Relaxed structures: CdSc2S4

The Sc and Cd atoms of CdSc2S4 were arranged in different patterns on the sites that they share. All patterns used one cell of 14 atoms with 6 of these sites, and the atoms and the lattice relaxed.

CdSc2S4 (C2), relaxed in LDA (VASP):
{"group": "C2", "cell": {"a": 7.839, "b": 11.161, "c": 5.543, "beta": 134.99}, "sites": [["Cd", "2a", 0, 0, 0], ["S", "4c", 0.2342, 0.6327, 0.4858], ["S", "4c", 0.2485, 0.8672, 0.9827], ["Sc", "2a", 0, 0.5, 0], ["Sc", "2b", 0, 0.25, 0.5]]}
